Relaxed structures: HfWN2

The amount of Mo in HfWN2 was varied, by putting it in place of one W atom (3-fold site) in cells of 36 and 24 atoms. In each cell the atoms and the lattice relaxed.

Mo substituting for W (3-fold site) in HfWN2 (P-6), 11.1% Mo, relaxed in r2SCAN (VASP):
{"group": "R3", "cell": {"a": 9.06, "c": 17.471}, "sites": [["Hf", "3a", 0, 0, 0.1668], ["Hf", "3a", 0, 0, 0.5002], ["Hf", "3a", 0, 0, 0.833], ["Hf", "9b", 0.0001, 0.3337, 0.5835], ["Hf", "9b", 0.0001, 0.3337, 0.7498], ["Mo", "3a", 0, 0, 0], ["N", "9b", 0.0655, 0.5387, 0.1667], ["N", "9b", 0.0656, 0.5389, 0.4999], ["N", "9b", 0.0658, 0.5389, 0.8333], ["N", "9b", 0.076, 0.5431, 0.6667], ["N", "9b", 0.077, 0.5429, 0.3333], ["N", "9b", 0.0773, 0.5428, 0], ["W", "3a", 0, 0, 0.3333], ["W", "3a", 0, 0, 0.6668], ["W", "9b", 0.0001, 0.667, 0.4158], ["W", "9b", 0.0001, 0.6665, 0.9176]]}

Mo substituting for W (3-fold site) in HfWN2 (P-6), 11.1% Mo, relaxed in PBEsol (Quantum ESPRESSO):
{"group": "R3", "cell": {"a": 9.02, "c": 17.389}, "sites": [["Hf", "3a", 0, 0, 0.1667], ["Hf", "3a", 0, 0, 0.5002], ["Hf", "3a", 0, 0, 0.8331], ["Hf", "9b", 0.0002, 0.3338, 0.5836], ["Hf", "9b", 0.0002, 0.3337, 0.7498], ["Mo", "3a", 0, 0, 0], ["N", "9b", 0.0644, 0.5387, 0.1667], ["N", "9b", 0.0645, 0.5389, 0.4999], ["N", "9b", 0.0647, 0.5389, 0.8334], ["N", "9b", 0.0763, 0.5441, 0.6667], ["N", "9b", 0.0768, 0.5437, 0.3333], ["N", "9b", 0.077, 0.5436, 0], ["W", "3a", 0, 0, 0.3333], ["W", "3a", 0, 0, 0.6668], ["W", "9b", 0.0001, 0.6669, 0.416], ["W", "9b", 0.0001, 0.6668, 0.2507]]}

Mo substituting for W (3-fold site) in HfWN2 (P-6), 16.7% Mo, relaxed in r2SCAN (VASP):
{"group": "P-6", "cell": {"a": 5.232, "c": 11.639}, "sites": [["Hf", "2g", 0, 0, 0.2502], ["Hf", "2h", "1/3", "2/3", 0.1243], ["Hf", "2h", "1/3", "2/3", 0.375], ["Mo", "1a", 0, 0, 0], ["N", "3j", 0.3911, 0.0094, 0], ["N", "3k", 0.3886, 0.009, 0.5], ["N", "6l", 0.4074, 0.0121, 0.2497], ["W", "1b", 0, 0, 0.5], ["W", "2i", "2/3", "1/3", 0.123], ["W", "2i", "2/3", "1/3", 0.3759]]}

Mo substituting for W (3-fold site) in HfWN2 (P-6), 16.7% Mo, relaxed in PBEsol (Quantum ESPRESSO):
{"group": "P-6", "cell": {"a": 5.208, "c": 11.585}, "sites": [["Hf", "2g", 0, 0, 0.2501], ["Hf", "2h", "1/3", "2/3", 0.1243], ["Hf", "2h", "1/3", "2/3", 0.3751], ["Mo", "1a", 0, 0, 0], ["N", "3j", 0.3913, 0.0111, 0], ["N", "3k", 0.3899, 0.0108, 0.5], ["N", "6l", 0.4097, 0.0132, 0.2497], ["W", "1b", 0, 0, 0.5], ["W", "2i", "2/3", "1/3", 0.1233], ["W", "2i", "2/3", "1/3", 0.3757]]}
